Relaxed structures: NaSrP

Biaxial strain was applied to NaSrP in the (0001) plane. Positive strain is tensile. Indices refer to the conventional cell of the ordered crystal (P-62m). The atoms and the rest of the lattice relaxed, so that the only stress is the imposed one.

NaSrP (P-62m), relaxed in PBE (VASP):
{"group": "P-62m", "cell": {"a": 7.699, "c": 4.497}, "sites": [["Na", "3f", 0, 0.7579, 0], ["P", "1b", 0, 0, 0.5], ["P", "2c", "1/3", "2/3", 0], ["Sr", "3g", 0, 0.4139, 0.5]]}

NaSrP (P-62m), relaxed in RPBE (GPAW):
{"group": "P-62m", "cell": {"a": 7.806, "c": 4.55}, "sites": [["Na", "3f", 0, 0.7582, 0], ["P", "1b", 0, 0, 0.5], ["P", "2c", "1/3", "2/3", 0], ["Sr", "3g", 0, 0.4136, 0.5]]}

NaSrP (P-62m), relaxed in PBEsol (SIESTA):
{"group": "P-62m", "cell": {"a": 7.625, "c": 4.457}, "sites": [["Na", "3f", 0, 0.7582, 0], ["P", "1b", 0, 0, 0.5], ["P", "2c", "1/3", "2/3", 0], ["Sr", "3g", 0, 0.4151, 0.5]]}

NaSrP (P-62m), -1% biaxial strain in the (0001) plane, relaxed in PBE (VASP):
{"group": "P-62m", "cell": {"a": 7.622, "c": 4.519}, "sites": [["Na", "3f", 0, 0.7581, 0], ["P", "1b", 0, 0, 0.5], ["P", "2c", "1/3", "2/3", 0], ["Sr", "3g", 0, 0.4147, 0.5]]}

NaSrP (P-62m), -0.5% biaxial strain in the (0001) plane, relaxed in PBE (VASP):
{"group": "P-62m", "cell": {"a": 7.661, "c": 4.508}, "sites": [["Na", "3f", 0, 0.758, 0], ["P", "1b", 0, 0, 0.5], ["P", "2c", "1/3", "2/3", 0], ["Sr", "3g", 0, 0.4143, 0.5]]}

NaSrP (P-62m), +0.5% biaxial strain in the (0001) plane, relaxed in PBE (VASP):
{"group": "P-62m", "cell": {"a": 7.738, "c": 4.487}, "sites": [["Na", "3f", 0, 0.758, 0], ["P", "1b", 0, 0, 0.5], ["P", "2c", "1/3", "2/3", 0], ["Sr", "3g", 0, 0.4136, 0.5]]}

NaSrP (P-62m), +1% biaxial strain in the (0001) plane, relaxed in PBE (VASP):
{"group": "P-62m", "cell": {"a": 7.776, "c": 4.477}, "sites": [["Na", "3f", 0, 0.758, 0], ["P", "1b", 0, 0, 0.5], ["P", "2c", "1/3", "2/3", 0], ["Sr", "3g", 0, 0.4133, 0.5]]}

NaSrP (P-62m), +1% biaxial strain in the (0001) plane, relaxed in RPBE (GPAW):
{"group": "P-62m", "cell": {"a": 7.884, "c": 4.53}, "sites": [["Na", "3f", 0, 0.7585, 0], ["P", "1b", 0, 0, 0.5], ["P", "2c", "1/3", "2/3", 0], ["Sr", "3g", 0, 0.4132, 0.5]]}

NaSrP (P-62m), +1% biaxial strain in the (0001) plane, relaxed in PBEsol (SIESTA):
{"group": "P-62m", "cell": {"a": 7.701, "c": 4.437}, "sites": [["Na", "3f", 0, 0.7582, 0], ["P", "1b", 0, 0, 0.5], ["P", "2c", "1/3", "2/3", 0], ["Sr", "3g", 0, 0.4142, 0.5]]}

NaSrP (P-62m), +1% biaxial strain in the (0001) plane, other dimensions held, relaxed in PBE (VASP):
{"group": "P-62m", "cell": {"a": 7.776, "c": 4.497}, "sites": [["Na", "3f", 0, 0.758, 0], ["P", "1b", 0, 0, 0.5], ["P", "2c", "1/3", "2/3", 0], ["Sr", "3g", 0, 0.4133, 0.5]]}
